Tetragonal RhCo3Ni2Ga6 from first principles

RhCo3Ni2Ga6 was built from RhCo3Ni2Al6 (I4/mmm; itself made from NiAl by substitution) by replacing Al by Ga.

How was it computed?
Our DFT code relaxed the cell in PBEsol, with our DFT code's soft PAW datasets, plane waves to 420 eV, Gaussian smearing of 0.1 eV. A copy was also relaxed with the hybrid HSE06 (our DFT code) and the machine-learned potential MACE-MPA-0.

Computing times, on virtual CPUs of a shared AMD EPYC server
Method | k-points | One run
PBEsol (our DFT code) | 7×7×7 | 1.7 min on 1 CPU
mBEEF (VASP) | 7×7×7 | not given
r2SCAN (our DFT code) | 7×7×7 | 1.7 min on 1 CPU
HSE06 (our DFT code) | 7×7×7 | 2.4 min on 16 CPUs
HISS (our DFT code) | 7×7×7 | 1.7 min on 16 CPUs
MACE-MPA-0 | n/a | under 1 s on 1 CPU
PBEsol+DMFT (w2dynamics) | 8×8×8 | not given
One run is the wall time to compute the 12-atom cell from scratch, at fixed geometry with those k-points, plus any analysis of its bands, orbitals and charges, which differs between methods. DMFT's k-points and times are for primitive cells, which can have fewer atoms, and one run covers its bands and all the iterations of its loop.

PBEsol: This metal's shear constants change too much with the k-mesh or smearing to give. HSE06 tends to make a metal's bands too wide and its moments too large, so a GGA is often nearer to measurement. The spins were started parallel, and another order may lie lower.

Where are the atoms?
The crystal is tetragonal (I4/mmm). Its primitive cell in POSCAR format:
RhCo3Ni2Ga6
1.0
0 -4.0701 0
-4.0701 0 0
2.0351 -2.0351 -8.683
Ga Co Ni Rh
6 3 2 1
Direct
0.9132 0.5868 0.1735
0.4132 0.0868 0.1735
0.5868 0.9132 0.8265
0.75 0.75 0.5
0.0868 0.4132 0.8265
0.25 0.25 0.5
0.3335 0.6665 0.333
0.5 0.5 0
0.6665 0.3335 0.667
0.8301 0.1699 0.3399
0.1699 0.8301 0.6601
0 0 0

What does the calculation predict?
Property | Method and value
Formation energy (eV/atom) | PBEsol gives −0.390, MACE-MPA-0 gives −0.357
Spin moment per atom (μB) | PBEsol gives 0.12, HSE06 gives 0.38
Volume per atom (Å³) | PBEsol gives 11.99, MACE-MPA-0 gives 12.54
Bulk modulus (GPa) | PBEsol gives 188, MACE-MPA-0 gives 166

It has no band gap in PBEsol. It has none in HSE06 or HISS either. With 10×10×10 k-points in place of 7×7×7, PBEsol gives a spin moment per atom of 0.09 μB. Dynamical mean-field theory (PBEsol+DMFT in w2dynamics; U = 7.3 eV and J = 0.88 eV on Co d; U = 8.5 eV and J = 0.93 eV on Ni d; U = 4.5 eV and J = 0.67 eV on Rh d) describes the paramagnet at 600 K. Such results depend on U and J. The paramagnet is a Fermi liquid. It has a mass enhancement of 1.5 and no large unscreened d moment.

What is known of its stability?
At 0 K, r2SCAN in our DFT code finds no imaginary vibration at the zone centre.